Relaxed structures: Sr2Zn4AlInSi2

In Sr2Zn4AlInSi2, every Zn atom was replaced by Cd or Hg. Each began in the structure of Sr2Zn4AlInSi2, and the atoms and the lattice relaxed within its symmetry.

Sr2Zn4AlInSi2 (C2), relaxed in r2SCAN (our DFT code):
{"group": "C2", "cell": {"a": 6.065, "b": 11.102, "c": 6.051, "beta": 90.74}, "sites": [["Al", "2b", 0, 0.4964, 0.5], ["In", "2a", 0, 0.0029, 0], ["Si", "4c", 0.2431, 0.357, 0.7413], ["Sr", "4c", 0.2496, 0.7495, 0.7534], ["Zn", "2a", 0, 0.4988, 0], ["Zn", "2b", 0, 0.9972, 0.5], ["Zn", "4c", 0.241, 0.635, 0.2624]]}

Sr2Zn4AlInSi2 (C2), relaxed in r2SCAN+SOC (our DFT code):
{"group": "C2", "cell": {"a": 6.066, "b": 11.1, "c": 6.05, "beta": 90.74}, "sites": [["Al", "2a", 0, 0.9964, 0], ["In", "2b", 0, 0.5029, 0.5], ["Si", "4c", 0.2431, 0.857, 0.2413], ["Sr", "4c", 0.2496, 0.2495, 0.2534], ["Zn", "2a", 0, 0.4972, 0], ["Zn", "2b", 0, 0.9988, 0.5], ["Zn", "4c", 0.241, 0.135, 0.7623]]}

Sr2Zn4AlInSi2 (C2), relaxed in rMS-RPBEl (VASP):
{"group": "C2", "cell": {"a": 6.099, "b": 11.172, "c": 6.114, "beta": 91.02}, "sites": [["Al", "2b", 0, 0.4956, 0.5], ["In", "2a", 0, 0.0021, 0], ["Si", "4c", 0.2422, 0.3573, 0.741], ["Sr", "4c", 0.2487, 0.7494, 0.7532], ["Zn", "2a", 0, 0.4987, 0], ["Zn", "2b", 0, 0.9982, 0.5], ["Zn", "4c", 0.2427, 0.6352, 0.2608]]}

Sr2Zn4AlInSi2 (C2), relaxed in HSE12 (our DFT code):
{"group": "C2", "cell": {"a": 6.088, "b": 11.215, "c": 6.068, "beta": 91.12}, "sites": [["Al", "2b", 0, 0.4953, 0.5], ["In", "2a", 0, 0.0021, 0], ["Si", "4c", 0.243, 0.3574, 0.7413], ["Sr", "4c", 0.2499, 0.7502, 0.7534], ["Zn", "2a", 0, 0.4974, 0], ["Zn", "2b", 0, 0.9956, 0.5], ["Zn", "4c", 0.2416, 0.6363, 0.262]]}

Sr2Zn4AlInSi2 (C2), relaxed in vdW-DF-C09 (SIESTA):
{"group": "C2", "cell": {"a": 6.025, "b": 11.08, "c": 6.013, "beta": 90.95}, "sites": [["Al", "2b", 0, 0.4962, 0.5], ["In", "2a", 0, 0.0025, 0], ["Si", "4c", 0.2431, 0.3557, 0.7415], ["Sr", "4c", 0.2498, 0.2511, 0.2462], ["Zn", "2a", 0, 0.4996, 0], ["Zn", "2b", 0, 0.9977, 0.5], ["Zn", "4c", 0.2398, 0.6343, 0.2627]]}

Sr2Cd4AlInSi2 (C2), relaxed in PBEsol (our DFT code):
{"group": "C2", "cell": {"a": 6.275, "b": 11.766, "c": 6.267, "beta": 91.93}, "sites": [["Al", "2b", 0, 0.49, 0.5], ["Cd", "2a", 0, 0.4916, 0], ["Cd", "2b", 0, 0.9884, 0.5], ["Cd", "4c", 0.2379, 0.6399, 0.2665], ["In", "2a", 0, 0.0013, 0], ["Si", "4c", 0.2419, 0.3582, 0.7413], ["Sr", "4c", 0.2473, 0.2553, 0.2434]]}

Sr2Cd4AlInSi2 (C2), relaxed in r2SCAN+SOC (our DFT code):
{"group": "C2", "cell": {"a": 6.353, "b": 11.857, "c": 6.338, "beta": 92.22}, "sites": [["Al", "2b", 0, 0.4896, 0.5], ["Cd", "2a", 0, 0.4929, 0], ["Cd", "2b", 0, 0.9893, 0.5], ["Cd", "4c", 0.238, 0.6396, 0.2668], ["In", "2a", 0, 0.0015, 0], ["Si", "4c", 0.2415, 0.3589, 0.7408], ["Sr", "4c", 0.2474, 0.2539, 0.2432]]}

Sr2Cd4AlInSi2 (C2), relaxed in HSE06 (our DFT code):
{"group": "C2", "cell": {"a": 6.366, "b": 11.931, "c": 6.353, "beta": 92.65}, "sites": [["Al", "2b", 0, 0.4893, 0.5], ["Cd", "2a", 0, 0.4919, 0], ["Cd", "2b", 0, 0.9878, 0.5], ["Cd", "4c", 0.2388, 0.6404, 0.2668], ["In", "2a", 0, 0.001, 0], ["Si", "4c", 0.2413, 0.3593, 0.7408], ["Sr", "4c", 0.2471, 0.2544, 0.2429]]}

Sr2Cd4AlInSi2 (C2), relaxed in HSE12 (our DFT code):
{"group": "C2", "cell": {"a": 6.357, "b": 11.923, "c": 6.341, "beta": 92.7}, "sites": [["Al", "2a", 0, 0.9894, 0], ["Cd", "2a", 0, 0.4879, 0], ["Cd", "2b", 0, 0.9918, 0.5], ["Cd", "4c", 0.2391, 0.1405, 0.7661], ["In", "2b", 0, 0.5007, 0.5], ["Si", "4c", 0.2414, 0.8594, 0.2409], ["Sr", "4c", 0.2471, 0.7542, 0.7432]]}

Sr2Hg4AlInSi2 (C2), relaxed in PBEsol (our DFT code):
{"group": "C2", "cell": {"a": 6.323, "b": 11.62, "c": 6.342, "beta": 92.0}, "sites": [["Al", "2a", 0, 0.9924, 0], ["Hg", "2a", 0, 0.4807, 0], ["Hg", "2b", 0, 0.9884, 0.5], ["Hg", "4c", 0.2356, 0.143, 0.7747], ["In", "2b", 0, 0.5037, 0.5], ["Si", "4c", 0.2402, 0.861, 0.2415], ["Sr", "4c", 0.2476, 0.7525, 0.7404]]}

Sr2Hg4AlInSi2 (C2), relaxed in r2SCAN+SOC (our DFT code):
{"group": "C2", "cell": {"a": 6.38, "b": 11.617, "c": 6.392, "beta": 91.69}, "sites": [["Al", "2a", 0, 0.9927, 0], ["Hg", "2a", 0, 0.4826, 0], ["Hg", "2b", 0, 0.9886, 0.5], ["Hg", "4c", 0.2343, 0.1429, 0.7741], ["In", "2b", 0, 0.5036, 0.5], ["Si", "4c", 0.2404, 0.8617, 0.2403], ["Sr", "4c", 0.2474, 0.7507, 0.7411]]}

Sr2Hg4AlInSi2 (C2), relaxed in rMS-RPBEl (VASP):
{"group": "C2", "cell": {"a": 6.428, "b": 11.737, "c": 6.453, "beta": 92.35}, "sites": [["Al", "2a", 0, 0.9916, 0], ["Hg", "2a", 0, 0.4804, 0], ["Hg", "2b", 0, 0.9894, 0.5], ["Hg", "4c", 0.2369, 0.1431, 0.7759], ["In", "2b", 0, 0.5038, 0.5], ["Si", "4c", 0.2392, 0.8627, 0.2404], ["Sr", "4c", 0.2486, 0.7507, 0.7393]]}

Sr2Hg4AlInSi2 (C2), relaxed in HSE06 (our DFT code):
{"group": "C2", "cell": {"a": 6.4, "b": 11.75, "c": 6.418, "beta": 92.54}, "sites": [["Al", "2b", 0, 0.4909, 0.5], ["Hg", "2a", 0, 0.4908, 0], ["Hg", "2b", 0, 0.9814, 0.5], ["Hg", "4c", 0.2358, 0.6432, 0.277], ["In", "2a", 0, 0.0034, 0], ["Si", "4c", 0.2398, 0.3613, 0.7409], ["Sr", "4c", 0.2472, 0.2514, 0.2392]]}

Sr2Hg4AlInSi2 (C2), relaxed in HSE12 (our DFT code):
{"group": "C2", "cell": {"a": 6.389, "b": 11.739, "c": 6.403, "beta": 92.57}, "sites": [["Al", "2a", 0, 0.9908, 0], ["Hg", "2a", 0, 0.482, 0], ["Hg", "2b", 0, 0.9908, 0.5], ["Hg", "4c", 0.236, 0.1432, 0.776], ["In", "2b", 0, 0.5031, 0.5], ["Si", "4c", 0.2402, 0.8612, 0.241], ["Sr", "4c", 0.2471, 0.7514, 0.7397]]}

Sr2Hg4AlInSi2 (C2), relaxed in vdW-DF-C09 (SIESTA):
{"group": "C2", "cell": {"a": 6.286, "b": 11.668, "c": 6.312, "beta": 92.04}, "sites": [["Al", "2b", 0, 0.4942, 0.5], ["Hg", "2a", 0, 0.4938, 0], ["Hg", "2b", 0, 0.9769, 0.5], ["Hg", "4c", 0.2416, 0.6426, 0.2797], ["In", "2a", 0, 0.0048, 0], ["Si", "4c", 0.236, 0.3603, 0.7435], ["Sr", "4c", 0.2498, 0.7514, 0.7642]]}

Sr2Cd4AlInSi2 (C2), held on the lattice of Sr2Zn4AlInSi2, relaxed in r2SCAN (our DFT code):
{"group": "C2", "cell": {"a": 6.066, "b": 11.101, "c": 6.052, "beta": 90.73}, "sites": [["Al", "2a", 0, 0.9897, 0], ["Cd", "2a", 0, 0.4905, 0], ["Cd", "2b", 0, 0.9923, 0.5], ["Cd", "4c", 0.2362, 0.1403, 0.7657], ["In", "2b", 0, 0.4999, 0.5], ["Si", "4c", 0.2422, 0.859, 0.2418], ["Sr", "4c", 0.2469, 0.7536, 0.7439]]}

Sr2Cd4AlInSi2 (C2), held on the lattice of Sr2Zn4AlInSi2, relaxed in PBEsol (our DFT code):
{"group": "C2", "cell": {"a": 6.003, "b": 11.026, "c": 5.992, "beta": 90.67}, "sites": [["Al", "2a", 0, 0.9897, 0], ["Cd", "2a", 0, 0.4897, 0], ["Cd", "2b", 0, 0.9915, 0.5], ["Cd", "4c", 0.2359, 0.1405, 0.7657], ["In", "2b", 0, 0.5, 0.5], ["Si", "4c", 0.2426, 0.8584, 0.2424], ["Sr", "4c", 0.2466, 0.7547, 0.7439]]}

Sr2Cd4AlInSi2 (C2), held on the lattice of Sr2Zn4AlInSi2, relaxed in r2SCAN+SOC (our DFT code):
{"group": "C2", "cell": {"a": 6.066, "b": 11.1, "c": 6.05, "beta": 90.75}, "sites": [["Al", "2a", 0, 0.9899, 0], ["Cd", "2a", 0, 0.4905, 0], ["Cd", "2b", 0, 0.9922, 0.5], ["Cd", "4c", 0.2364, 0.1403, 0.7655], ["In", "2b", 0, 0.4998, 0.5], ["Si", "4c", 0.2421, 0.859, 0.2417], ["Sr", "4c", 0.2469, 0.7536, 0.7439]]}

Sr2Cd4AlInSi2 (C2), held on the lattice of Sr2Zn4AlInSi2, relaxed in HSE06 (our DFT code):
{"group": "C2", "cell": {"a": 6.096, "b": 11.215, "c": 6.078, "beta": 91.14}, "sites": [["Al", "2b", 0, 0.4896, 0.5], ["Cd", "2a", 0, 0.4916, 0], ["Cd", "2b", 0, 0.9896, 0.5], ["Cd", "4c", 0.2369, 0.6407, 0.2654], ["In", "2a", 0, 0.9998, 0], ["Si", "4c", 0.2421, 0.3589, 0.7418], ["Sr", "4c", 0.2467, 0.2541, 0.2439]]}

Sr2Cd4AlInSi2 (C2), held on the lattice of Sr2Zn4AlInSi2, relaxed in HSE12 (our DFT code):
{"group": "C2", "cell": {"a": 6.089, "b": 11.215, "c": 6.068, "beta": 91.13}, "sites": [["Al", "2a", 0, 0.9896, 0], ["Cd", "2a", 0, 0.4897, 0], ["Cd", "2b", 0, 0.9916, 0.5], ["Cd", "4c", 0.2371, 0.1408, 0.765], ["In", "2b", 0, 0.4995, 0.5], ["Si", "4c", 0.2422, 0.8589, 0.2418], ["Sr", "4c", 0.2467, 0.7541, 0.7441]]}
